Relaxed structures: Ni6ZnSn

One point defect at a time was put into Ni6ZnSn: Zn-on-Ni antisite (site 1 of 2); Zn-on-Ni antisite (site 2 of 2). The perfect cell has 24 atoms. Its lattice was held, and the atoms relaxed.

A neutral Zn-on-Ni antisite (site 1 of 2) in Ni6ZnSn (P-6m2), 24-atom cell, spin-polarized, relaxed in r2SCAN:
24
Lattice="-5.1481 0 -4.1283 2.574 4.4584 -4.1283 2.574 -4.4584 -4.1283" pbc="T T T"
Ni -0.019 -1.48 -10.32
Zn -1.144 -2.312 -8.257
Ni -2.552 0.035 -8.255
Zn 0.032 0.049 -8.25
Ni 2.588 0.099 -8.272
Ni -1.366 2.167 -8.241
Ni -1.302 -3.701 -6.193
Ni 1.255 -3.69 -6.196
Ni -0.024 -1.48 -6.187
Sn 2.539 -1.457 -6.246
Ni -1.325 0.758 -6.189
Ni 1.298 0.765 -6.187
Ni 3.84 0.755 -6.192
Sn -0.011 2.979 -6.192
Ni 2.56 2.951 -6.198
Sn -2.617 -1.471 -6.139
Ni -1.199 -2.263 -4.123
Ni 1.268 -2.266 -4.13
Ni -2.549 0.048 -4.115
Zn 0.015 -0.009 -4.128
Ni -1.316 2.184 -4.142
Ni 1.36 2.17 -4.133
Zn 2.547 4.406 -4.135
Ni 1.269 0.761 -2.07

A neutral Zn-on-Ni antisite (site 1 of 2) in Ni6ZnSn (P-6m2), 24-atom cell, spin-polarized, relaxed in PBEsol:
24
Lattice="-5.1337 0 -4.1068 2.5669 4.4459 -4.1068 2.5669 -4.4459 -4.1068" pbc="T T T"
Ni -0.019 -1.473 -10.266
Zn -1.143 -2.304 -8.214
Ni -2.544 0.033 -8.211
Zn 0.031 0.051 -8.206
Ni 2.579 0.099 -8.231
Ni -1.363 2.163 -8.197
Ni -1.3 -3.693 -6.161
Ni 1.256 -3.681 -6.165
Ni -0.022 -1.474 -6.156
Sn 2.533 -1.454 -6.216
Ni -1.318 0.753 -6.155
Ni 1.292 0.76 -6.154
Ni 3.83 0.753 -6.16
Ni 2.555 2.947 -6.166
Sn -0.008 2.968 -6.16
Sn -2.608 -1.467 -6.104
Ni -1.197 -2.254 -4.102
Ni 1.266 -2.259 -4.109
Ni -2.543 0.049 -4.091
Zn 0.014 -0.008 -4.107
Ni -1.314 2.178 -4.122
Ni 1.354 2.164 -4.111
Zn 2.539 4.393 -4.114
Ni 1.265 0.756 -2.058

A neutral Zn-on-Ni antisite (site 2 of 2) in Ni6ZnSn (P-6m2), 24-atom cell, spin-polarized, relaxed in r2SCAN:
24
Lattice="-5.1481 0 -4.1283 2.574 4.4584 -4.1283 2.574 -4.4584 -4.1283" pbc="T T T"
Ni 1.291 0.737 -10.32
Zn -0.004 0.002 -8.257
Ni 2.577 0.058 -8.275
Ni -1.369 2.189 -8.27
Ni -1.203 -2.281 -8.246
Ni 1.238 -2.26 -8.239
Ni -2.58 0.09 -8.243
Zn -2.551 4.439 -8.225
Zn 1.237 -3.686 -6.192
Sn -2.58 -1.483 -6.192
Ni 0.007 -1.487 -6.193
Sn 2.615 -1.418 -6.182
Ni -1.321 0.735 -6.187
Ni 1.309 0.761 -6.198
Ni 3.851 0.777 -6.198
Ni -2.578 2.944 -6.187
Sn -0.039 2.902 -6.203
Ni 2.548 2.967 -6.197
Zn 0.029 -0.01 -4.16
Ni -1.2 -2.276 -4.139
Ni 1.247 -2.258 -4.134
Ni -2.569 0.049 -4.122
Ni 1.339 2.199 -4.128
Ni 1.279 0.768 -2.06

A neutral Zn-on-Ni antisite (site 2 of 2) in Ni6ZnSn (P-6m2), 24-atom cell, spin-polarized, relaxed in PBEsol:
24
Lattice="-5.1337 0 -4.1068 2.5669 4.4459 -4.1068 2.5669 -4.4459 -4.1068" pbc="T T T"
Ni 1.285 0.732 -10.265
Ni -1.202 -2.273 -8.202
Ni 1.235 -2.252 -8.196
Zn -0.006 0.003 -8.214
Ni -2.571 0.088 -8.2
Ni 2.568 0.056 -8.231
Ni -1.362 2.183 -8.227
Zn -2.545 4.427 -8.184
Zn 1.232 -3.675 -6.16
Sn -2.57 -1.48 -6.16
Ni 0.009 -1.478 -6.162
Ni -1.314 0.73 -6.153
Ni 1.303 0.755 -6.166
Ni 3.845 0.773 -6.167
Ni -2.569 2.94 -6.154
Sn -0.037 2.894 -6.172
Ni 2.541 2.961 -6.165
Sn 2.609 -1.415 -6.148
Ni -1.199 -2.268 -4.118
Ni 1.241 -2.251 -4.112
Zn 0.028 -0.01 -4.137
Ni -2.564 0.051 -4.102
Ni 1.338 2.192 -4.107
Ni 1.273 0.765 -2.049
